Relaxed structures: Sc4TiIr5

Films of Sc4TiIr5 were cut with (110) or (101) faces. Each has the bulk's composition, and bare surfaces. Indices refer to the conventional cell of the ordered crystal (P4/mmm). On the cubic axes of the simpler crystal in which Sc and Ti aren't told apart, (110) is of the type {110} and (101) is of the type {510}. The in-plane lattice was held at the bulk's, and all atoms relaxed.

Sc4TiIr5 (P4/mmm), relaxed in r2SCAN+D3(BJ):
{"group": "P4/mmm", "cell": {"a": 3.1, "c": 16.671}, "sites": [["Ir", "1d", 0.5, 0.5, 0.5], ["Ir", "2h", 0.5, 0.5, 0.0909], ["Ir", "2h", 0.5, 0.5, 0.2974], ["Sc", "2g", 0, 0, 0.1987], ["Sc", "2g", 0, 0, 0.3995], ["Ti", "1a", 0, 0, 0]]}

The (110) surface of Sc4TiIr5 (P4/mmm), 8.7 Å film, relaxed in r2SCAN+D3(BJ):
40
Lattice="16.6718 0 0 0 4.3836 0 0 0 19.559" pbc="T T F"
Sc 3.249 2.192 6.29
Sc 6.646 2.192 6.308
Sc 10.026 2.192 6.308
Sc 13.423 2.192 6.29
Ti 0 2.192 6.486
Ir 4.941 0 6.568
Ir 8.336 0 6.57
Ir 11.731 0 6.568
Ir 1.48 0 6.66
Ir 15.192 0 6.66
Sc 3.319 0 8.649
Sc 6.655 0 8.648
Sc 10.017 0 8.648
Sc 13.352 0 8.649
Ir 4.958 2.192 8.639
Ir 8.336 2.192 8.646
Ir 11.713 2.192 8.639
Ti 0 0 8.686
Ir 1.528 2.192 8.681
Ir 15.143 2.192 8.681
Ir 1.528 0 10.878
Ir 4.958 0 10.92
Ir 8.336 0 10.913
Ir 11.713 0 10.92
Ir 15.143 0 10.878
Ti 0 2.192 10.873
Sc 3.319 2.192 10.91
Sc 6.655 2.192 10.911
Sc 10.017 2.192 10.911
Sc 13.352 2.192 10.91
Ir 1.48 2.192 12.899
Ir 15.192 2.192 12.899
Ir 4.941 2.192 12.991
Ir 8.336 2.192 12.989
Ir 11.731 2.192 12.991
Ti 0 0 13.073
Sc 3.249 0 13.269
Sc 6.646 0 13.251
Sc 10.026 0 13.251
Sc 13.423 0 13.269

The (101) surface of Sc4TiIr5 (P4/mmm), 12.2 Å film, relaxed in r2SCAN:
40
Lattice="17.0403 0 0 0 3.1165 0 0 0 24.6046" pbc="T T F"
Sc 9.819 0 6.478
Ir 0.99 1.558 6.799
Sc 13.207 0 7.185
Ir 4.648 1.558 7.253
Ir 8.203 1.558 7.708
Ti 16.483 0 7.766
Sc 2.78 0 8.183
Ir 11.343 1.558 8.202
Sc 6.134 0 8.755
Ir 14.61 1.558 8.977
Sc 9.347 0 9.569
Ir 0.6 1.558 9.601
Ir 4.12 1.558 10.114
Sc 12.591 0 10.215
Ti 15.875 0 10.785
Ir 7.403 1.558 10.753
Sc 2.214 0 11.303
Ir 10.701 1.558 11.43
Sc 5.484 0 11.931
Ir 14.106 1.558 12.052
Ir 0.093 1.558 12.553
Sc 8.715 0 12.674
Ir 3.498 1.558 13.174
Sc 11.985 0 13.302
Ti 15.364 0 13.819
Ir 6.796 1.558 13.851
Sc 1.609 0 14.389
Ir 10.079 1.558 14.491
Sc 4.852 0 15.035
Ir 13.599 1.558 15.004
Ir 16.63 1.558 15.627
Sc 8.065 0 15.85
Sc 11.419 0 16.422
Ir 2.856 1.558 16.403
Ti 14.757 0 16.839
Ir 5.996 1.558 16.896
Sc 0.992 0 17.42
Ir 9.551 1.558 17.352
Ir 13.209 1.558 17.805
Sc 4.38 0 18.126

The (101) surface of Sc4TiIr5 (P4/mmm), 12.2 Å film, relaxed in PBEsol:
40
Lattice="16.9316 0 0 0 3.0919 0 0 0 24.6046" pbc="T T F"
Sc 9.761 0 6.513
Ir 0.992 1.546 6.829
Sc 13.124 0 7.214
Ir 4.627 1.546 7.29
Ir 8.152 1.546 7.74
Ti 16.369 0 7.793
Sc 2.754 0 8.207
Ir 11.265 1.546 8.239
Sc 6.098 0 8.787
Ir 14.505 1.546 9.005
Sc 9.294 0 9.592
Ir 0.602 1.546 9.611
Ir 4.095 1.546 10.126
Sc 12.512 0 10.232
Ti 15.768 0 10.797
Ir 7.361 1.546 10.766
Sc 2.194 0 11.303
Ir 10.633 1.546 11.442
Sc 5.446 0 11.931
Ir 14.001 1.546 12.059
Ir 0.107 1.546 12.546
Sc 8.663 0 12.673
Ir 3.475 1.546 13.163
Sc 11.914 0 13.302
Ti 15.272 0 13.808
Ir 6.748 1.546 13.838
Sc 1.596 0 14.373
Ir 10.014 1.546 14.478
Sc 4.815 0 15.013
Ir 13.507 1.546 14.994
Ir 16.536 1.546 15.599
Sc 8.011 0 15.818
Sc 11.354 0 16.397
Ir 2.844 1.546 16.366
Ti 14.671 0 16.811
Ir 5.957 1.546 16.865
Ir 9.482 1.546 17.314
Sc 0.984 0 17.39
Ir 13.116 1.546 17.776
Sc 4.347 0 18.092

The (101) surface of Sc4TiIr5 (P4/mmm), 12.2 Å film, relaxed in r2SCAN+D3(BJ):
40
Lattice="16.9575 0 0 0 3.0997 0 0 0 24.6046" pbc="T T F"
Sc 9.768 0 6.479
Ir 0.999 1.55 6.807
Sc 13.147 0 7.186
Ir 4.642 1.55 7.255
Ir 8.148 1.55 7.709
Ti 16.404 0 7.775
Sc 2.771 0 8.198
Ir 11.284 1.55 8.21
Sc 6.102 0 8.777
Ir 14.54 1.55 8.988
Sc 9.3 0 9.568
Ir 0.614 1.55 9.609
Ir 4.1 1.55 10.125
Sc 12.53 0 10.213
Ti 15.801 0 10.79
Ir 7.367 1.55 10.76
Sc 2.201 0 11.314
Ir 10.646 1.55 11.427
Sc 5.455 0 11.939
Ir 14.031 1.55 12.05
Ir 0.099 1.55 12.554
Sc 8.675 0 12.665
Ir 3.484 1.55 13.178
Sc 11.93 0 13.29
Ti 15.286 0 13.815
Ir 6.763 1.55 13.845
Sc 1.6 0 14.391
Ir 10.03 1.55 14.48
Sc 4.831 0 15.037
Ir 13.516 1.55 14.995
Ir 16.548 1.55 15.616
Sc 8.028 0 15.828
Sc 11.359 0 16.407
Ir 2.846 1.55 16.395
Ti 14.683 0 16.829
Ir 5.982 1.55 16.896
Sc 0.983 0 17.419
Ir 9.488 1.55 17.35
Ir 13.131 1.55 17.798
Sc 4.362 0 18.125
